Relaxed structures: Ni4GeSi3

In Ni4GeSi3, every Ge atom was replaced by Ti, V, Sn or Hf. Each began in the structure of Ni4GeSi3, and the atoms and the lattice relaxed within its symmetry.

Ni4GeSi3 (started in P4mm), relaxed in OFR2 (VASP):
{"group": "Cmm2", "cell": {"a": 6.333, "b": 6.337, "c": 4.682}, "sites": [["Ge", "2a", 0, 0, 0.1596], ["Ni", "2a", 0, 0, 0.659], ["Ni", "2b", 0, 0.5, 0.6574], ["Ni", "4c", 0.25, 0.25, 0.3447], ["Si", "2b", 0, 0.5, 0.1577], ["Si", "4c", 0.25, 0.25, 0.8385]]}

Ni4GeSi3 (started in P4mm), relaxed in r2SCAN (our DFT code):
{"group": "Cmm2", "cell": {"a": 6.331, "b": 6.332, "c": 4.693}, "sites": [["Ge", "2a", 0, 0, 0.8416], ["Ni", "2a", 0, 0, 0.3415], ["Ni", "2b", 0, 0.5, 0.3428], ["Ni", "4c", 0.25, 0.25, 0.6548], ["Si", "2b", 0, 0.5, 0.8436], ["Si", "4c", 0.25, 0.25, 0.1604]]}

Ni4TiSi3 (Cmm2), relaxed in OFR2 (VASP):
{"group": "Cmm2", "cell": {"a": 5.175, "b": 7.267, "c": 4.956}, "sites": [["Ni", "2a", 0, 0, 0.3667], ["Ni", "2b", 0, 0.5, 0.331], ["Ni", "4c", 0.25, 0.25, 0.641], ["Si", "2b", 0, 0.5, 0.8069], ["Si", "4c", 0.25, 0.25, 0.1688], ["Ti", "2a", 0, 0, 0.8756]]}

Ni4TiSi3 (Cmm2), relaxed in HSE06 (our DFT code):
{"group": "Cmm2", "cell": {"a": 5.235, "b": 7.262, "c": 4.906}, "sites": [["Ni", "2a", 0, 0, 0.3576], ["Ni", "2b", 0, 0.5, 0.3341], ["Ni", "4c", 0.25, 0.25, 0.6436], ["Si", "2b", 0, 0.5, 0.8129], ["Si", "4c", 0.25, 0.25, 0.1693], ["Ti", "2a", 0, 0, 0.8696]]}

Ni4VSi3 (Cmm2), relaxed in OFR2 (VASP):
{"group": "Cmm2", "cell": {"a": 5.033, "b": 7.327, "c": 4.877}, "sites": [["Ni", "2a", 0, 0, 0.392], ["Ni", "2b", 0, 0.5, 0.3196], ["Ni", "4c", 0.25, 0.25, 0.6387], ["Si", "2b", 0, 0.5, 0.8022], ["Si", "4c", 0.25, 0.25, 0.1555], ["V", "2a", 0, 0, 0.8978]]}

Ni4VSi3 (Cmm2), relaxed in r2SCAN (our DFT code):
{"group": "Cmm2", "cell": {"a": 5.044, "b": 7.338, "c": 4.874}, "sites": [["Ni", "2a", 0, 0, 0.3907], ["Ni", "2b", 0, 0.5, 0.3205], ["Ni", "4c", 0.25, 0.25, 0.6383], ["Si", "2b", 0, 0.5, 0.8048], ["Si", "4c", 0.25, 0.25, 0.1548], ["V", "2a", 0, 0, 0.8978]]}

Ni4VSi3 (Cmm2), relaxed in HSE06 (our DFT code):
{"group": "Cmm2", "cell": {"a": 5.055, "b": 7.421, "c": 4.801}, "sites": [["Ni", "2a", 0, 0, 0.3931], ["Ni", "2b", 0, 0.5, 0.317], ["Ni", "4c", 0.25, 0.25, 0.6371], ["Si", "2b", 0, 0.5, 0.8013], ["Si", "4c", 0.25, 0.25, 0.1537], ["V", "2a", 0, 0, 0.907]]}

Ni4SnSi3 (Cmm2), relaxed in OFR2 (VASP):
{"group": "Cmm2", "cell": {"a": 6.252, "b": 6.709, "c": 4.836}, "sites": [["Ni", "2a", 0, 0, 0.3399], ["Ni", "2b", 0, 0.5, 0.3387], ["Ni", "4c", 0.25, 0.25, 0.6476], ["Si", "2b", 0, 0.5, 0.8365], ["Si", "4c", 0.25, 0.25, 0.1734], ["Sn", "2a", 0, 0, 0.8428]]}

Ni4SnSi3 (Cmm2), relaxed in r2SCAN (our DFT code):
{"group": "Cmm2", "cell": {"a": 6.219, "b": 6.739, "c": 4.849}, "sites": [["Ni", "2a", 0, 0, 0.3398], ["Ni", "2b", 0, 0.5, 0.3393], ["Ni", "4c", 0.25, 0.25, 0.647], ["Si", "2b", 0, 0.5, 0.8384], ["Si", "4c", 0.25, 0.25, 0.1726], ["Sn", "2a", 0, 0, 0.8431]]}

Ni4SnSi3 (Cmm2), relaxed in HSE06 (our DFT code):
{"group": "Cmm2", "cell": {"a": 6.296, "b": 6.632, "c": 4.843}, "sites": [["Ni", "2a", 0, 0, 0.3396], ["Ni", "2b", 0, 0.5, 0.3403], ["Ni", "4c", 0.25, 0.25, 0.6465], ["Si", "2b", 0, 0.5, 0.8379], ["Si", "4c", 0.25, 0.25, 0.1734], ["Sn", "2a", 0, 0, 0.8425]]}

Ni4HfSi3 (Cmm2), relaxed in OFR2 (VASP):
{"group": "Cmm2", "cell": {"a": 5.124, "b": 7.034, "c": 5.719}, "sites": [["Hf", "2a", 0, 0, 0.8895], ["Ni", "2a", 0, 0, 0.3714], ["Ni", "2b", 0, 0.5, 0.349], ["Ni", "4c", 0.25, 0.25, 0.614], ["Si", "2b", 0, 0.5, 0.7526], ["Si", "4c", 0.25, 0.25, 0.2048]]}

Ni4HfSi3 (Cmm2), relaxed in r2SCAN (our DFT code):
{"group": "Cmm2", "cell": {"a": 5.15, "b": 6.926, "c": 5.868}, "sites": [["Hf", "2a", 0, 0, 0.8909], ["Ni", "2a", 0, 0, 0.3689], ["Ni", "2b", 0, 0.5, 0.3538], ["Ni", "4c", 0.25, 0.25, 0.6104], ["Si", "2b", 0, 0.5, 0.7482], ["Si", "4c", 0.25, 0.25, 0.2087]]}

Ni4HfSi3 (Cmm2), relaxed in HSE06 (our DFT code) (doubtful: it relaxed to a cell whose proportions differ from the given one's by over 8%):
{"group": "Cmm2", "cell": {"a": 5.259, "b": 6.815, "c": 5.829}, "sites": [["Hf", "2a", 0, 0, 0.8867], ["Ni", "2a", 0, 0, 0.3605], ["Ni", "2b", 0, 0.5, 0.3555], ["Ni", "4c", 0.25, 0.25, 0.6132], ["Si", "2b", 0, 0.5, 0.7512], ["Si", "4c", 0.25, 0.25, 0.2098]]}

Ni4SnSi3 (Cmm2), held on the lattice of Ni4GeSi3, relaxed in PBEsol (our DFT code):
{"group": "Cmm2", "cell": {"a": 6.302, "b": 6.313, "c": 4.705}, "sites": [["Ni", "2a", 0, 0, 0.3437], ["Ni", "2b", 0, 0.5, 0.3445], ["Ni", "4c", 0.25, 0.25, 0.644], ["Si", "2b", 0, 0.5, 0.8424], ["Si", "4c", 0.25, 0.25, 0.1681], ["Sn", "2a", 0, 0, 0.8452]]}

Ni4SnSi3 (Cmm2), held on the lattice of Ni4GeSi3, relaxed in OFR2 (VASP):
{"group": "Cmm2", "cell": {"a": 6.334, "b": 6.336, "c": 4.682}, "sites": [["Ni", "2a", 0, 0, 0.657], ["Ni", "2b", 0, 0.5, 0.6556], ["Ni", "4c", 0.25, 0.25, 0.355], ["Si", "2b", 0, 0.5, 0.1576], ["Si", "4c", 0.25, 0.25, 0.8322], ["Sn", "2a", 0, 0, 0.1554]]}

Ni4SnSi3 (Cmm2), held on the lattice of Ni4GeSi3, relaxed in r2SCAN (our DFT code):
{"group": "Cmm2", "cell": {"a": 6.331, "b": 6.332, "c": 4.693}, "sites": [["Ni", "2a", 0, 0, 0.6571], ["Ni", "2b", 0, 0.5, 0.6548], ["Ni", "4c", 0.25, 0.25, 0.3557], ["Si", "2b", 0, 0.5, 0.156], ["Si", "4c", 0.25, 0.25, 0.8327], ["Sn", "2a", 0, 0, 0.1552]]}

Ni4SnSi3 (Cmm2), held on the lattice of Ni4GeSi3, relaxed in HSE06 (our DFT code):
{"group": "Cmm2", "cell": {"a": 6.321, "b": 6.325, "c": 4.685}, "sites": [["Ni", "2a", 0, 0, 0.3426], ["Ni", "2b", 0, 0.5, 0.3452], ["Ni", "4c", 0.25, 0.25, 0.6443], ["Si", "2b", 0, 0.5, 0.8426], ["Si", "4c", 0.25, 0.25, 0.1684], ["Sn", "2a", 0, 0, 0.8442]]}
